Relaxed structures: In3SbS2Se4

A uniaxial stress strained In3SbS2Se4 along [100]. Positive strain is tensile. Indices refer to the conventional cell of the ordered crystal (Cm). The atoms and the rest of the lattice relaxed, so that the only stress is the imposed one.

In3SbS2Se4 (Cm), +0.5% uniaxial strain along [100], relaxed in PBE+D3(BJ) (VASP):
{"group": "Cm", "cell": {"a": 6.941, "b": 3.912, "c": 18.538, "beta": 90.27}, "sites": [["In", "2a", 0.1506, 0.5, 0.9045], ["In", "2a", 0.1651, 0.5, 0.4035], ["In", "2a", 0.314, 0, 0.6004], ["S", "2a", 0.0021, 0, 0.9958], ["S", "2a", 0.0733, 0, 0.4977], ["Sb", "2a", 0.3277, 0, 0.0903], ["Se", "2a", 0.141, 0.5, 0.6718], ["Se", "2a", 0.1647, 0.5, 0.175], ["Se", "2a", 0.3201, 0, 0.8313], ["Se", "2a", 0.3415, 0, 0.3297]]}

In3SbS2Se4 (Cm), +1% uniaxial strain along [100], relaxed in PBE+D3(BJ) (VASP):
{"group": "Cm", "cell": {"a": 6.976, "b": 3.905, "c": 18.524, "beta": 90.09}, "sites": [["In", "2a", 0.148, 0.5, 0.9043], ["In", "2a", 0.1651, 0.5, 0.4034], ["In", "2a", 0.3137, 0, 0.6004], ["S", "2a", 0.0055, 0, 0.9959], ["S", "2a", 0.0744, 0, 0.4978], ["Sb", "2a", 0.3269, 0, 0.0903], ["Se", "2a", 0.1394, 0.5, 0.6717], ["Se", "2a", 0.1647, 0.5, 0.1749], ["Se", "2a", 0.3194, 0, 0.8313], ["Se", "2a", 0.3431, 0, 0.3298]]}

In3SbS2Se4 (Cm), +1.5% uniaxial strain along [100], relaxed in PBE+D3(BJ) (VASP):
{"group": "Cm", "cell": {"a": 7.01, "b": 3.899, "c": 18.512, "beta": 90.06}, "sites": [["In", "2a", 0.1448, 0.5, 0.0959], ["In", "2a", 0.1656, 0.5, 0.5968], ["In", "2a", 0.3132, 0, 0.3995], ["S", "2a", 0.0089, 0, 0.0039], ["S", "2a", 0.0759, 0, 0.5021], ["Sb", "2a", 0.3261, 0, 0.9096], ["Se", "2a", 0.1375, 0.5, 0.3283], ["Se", "2a", 0.1648, 0.5, 0.8251], ["Se", "2a", 0.3181, 0, 0.1687], ["Se", "2a", 0.345, 0, 0.6702]]}

In3SbS2Se4 (Cm), +1.5% uniaxial strain along [100], other dimensions held, relaxed in PBE+D3(BJ) (VASP):
{"group": "Cm", "cell": {"a": 7.01, "b": 3.919, "c": 18.556, "beta": 90.41}, "sites": [["In", "2a", 0.1447, 0.5, 0.9047], ["In", "2a", 0.1689, 0.5, 0.4031], ["In", "2a", 0.3089, 0, 0.601], ["S", "2a", 0.0068, 0, 0.9962], ["S", "2a", 0.0778, 0, 0.4968], ["Sb", "2a", 0.3281, 0, 0.0901], ["Se", "2a", 0.135, 0.5, 0.6716], ["Se", "2a", 0.1681, 0.5, 0.1742], ["Se", "2a", 0.3156, 0, 0.8322], ["Se", "2a", 0.3462, 0, 0.33]]}
